Trigonal CoRh3S8 from first principles

CoRh3S8 was derived from CoO2 (C2/m) by replacing 75% of the Co by Rh in an ordered pattern, then replacing O by S.

How was it computed?
Our DFT code relaxed the cell in rVV10, with our DFT code's soft PAW datasets, plane waves to 420 eV, Gaussian smearing of 0.1 eV. That geometry also served for the hybrid HSE06 (our DFT code). A copy was also relaxed with r2SCAN+rVV10 (our DFT code).

Computing times, on virtual CPUs of a shared Intel Xeon server
Method | k-points | One run
rVV10 (our DFT code) | 5×5×5 | 82 s on 1 CPU
r2SCAN+rVV10 (our DFT code) | 5×5×5 | 87 s on 1 CPU
v2-sregTM (VASP) | 5×5×5 | not given
HSE06 (our DFT code) | 5×5×5 | 2.8 min on 4 CPUs
PBEsol+DMFT (w2dynamics) | 6×6×6 | not given
One run is the wall time to compute the 12-atom cell from scratch, at fixed geometry with those k-points, plus any analysis of its bands, orbitals and charges, which differs between methods. DMFT's k-points and times are for primitive cells, which can have fewer atoms, and one run covers its bands and all the iterations of its loop.

A machine-learned potential finds that this structure, once disturbed, distorts and gains at least 50 meV per atom. The properties listed below are for a state with no moment on Co. The formation energy's elemental references include the S8 molecule. HSE06 tends to make a metal's bands too wide and its moments too large, so a GGA is often nearer to measurement. The density of states is a broadened average over interpolated bands, and can be 20% or more from the value at the Fermi level itself. The geometry comes from the rVV10 functional, which tends to make lattice constants too large, by up to about 3%.

Where are the atoms?
The crystal is trigonal, R-3m (No. 166, hexagonal axes), with a = 6.926 Å, c = 15.832 Å. Its sites are S 18h (0.1595, 0.3190, 0.0788), 6c (0, 0, 0.2508); Rh 9e (0, 1/2, 0); Co 3a (0, 0, 0).

What is known of its stability?
At 0 K, rVV10 finds it unstable, with imaginary vibration at the zone centre (down to 110i cm⁻¹).

What does the calculation predict?
Property | rVV10 | HSE06 | r2SCAN+rVV10
Formation energy (eV/atom) | −0.401 | n/a | −0.436
Volume per atom (Å³) | 18.27 | n/a | 17.45
Density of states within 0.4 eV of E_F (states/eV per atom) | 0.94 | 0.53 | 0.80
Highest phonon at Γ (cm⁻¹) | 319 | n/a | 343

It has no band gap in rVV10, and the states at the Fermi level are mainly S p and Rh d. It has none in HSE06 either. Dynamical mean-field theory (PBEsol+DMFT in w2dynamics; U = 8.1 eV and J = 0.88 eV on Co d; U = 4.5 eV and J = 0.67 eV on Rh d; a static U of 3 eV on S p) describes the paramagnet at 600 K. Such results depend on U and J, and some true Mott insulators stay metals. The paramagnet is a Fermi liquid. It has a mass enhancement of 1.1 and no large unscreened d moment.